Crystal record: HfSnI8 (P2)

HfSnI8 was built from HfCl4 (P2/c) by replacing 50% of the Hf by Sn in an ordered pattern, then replacing Cl by I.

We optimised the atoms and lattice with plane-wave PBE+D3(BJ) in GPAW, keeping the symmetry. We then ran the hybrid HSE06 (VASP) on the result. For comparison we relaxed it with the machine-learned potential PET-MAD-S 1.6+D3(BJ).

Computing times, on virtual CPUs of a shared server
Method | k-points | One run
PBE+D3(BJ) (GPAW) | 4×3×4 | 3.5 min on 4 CPUs
r2SCAN (GPAW) | 4×3×4 | 15 min on 8 CPUs
HSE06 (VASP) | 2×2×2 | not given
PET-MAD-S 1.6+D3(BJ) | n/a | under 1 s on 1 CPU
One run is the wall time to compute the 10-atom cell from scratch, at fixed geometry with those k-points, plus any analysis of its bands, orbitals and charges, which differs between methods.

Spin-orbit coupling is left out of the properties listed below, though the crystal holds I. The formation energy's elemental references include the I2 molecule.

The crystal is monoclinic (P2). Its primitive cell in POSCAR format:
HfSnI8
1.0
-2.207 0 6.7894
0 -8.3575 0
7.0406 0 0.0391
I Sn Hf
8 1 1
Direct
0.2617 0.3838 0.5064
0.7383 0.3838 0.9936
0.2396 0.1287 0.024
0.7604 0.1287 0.476
0.7622 0.8745 0.9909
0.2378 0.8745 0.5091
0.2608 0.6113 0.0153
0.7392 0.6113 0.4847
0.5 0.6614 0.75
0.5 0.3422 0.25

Method | Band gap (eV) | Formation energy (eV/atom) | Volume per atom (Å³) | Bulk modulus (GPa)
PBE+D3(BJ) | 0.50 | −0.951 | 40.02 | n/a
HSE06 | 1.19 | n/a | n/a | n/a
PET-MAD-S 1.6+D3(BJ) | n/a | −0.991 | 39.89 | 13

In PBE+D3(BJ) the gap is indirect; the valence edge is mainly I p; the conduction edge is mainly I p and Sn s. Local-orbital LDA in the program SIESTA disagrees on the volume per atom, giving 36.74 Å³.

At 0 K, local-orbital LDA in the program SIESTA finds no imaginary vibration at the zone centre.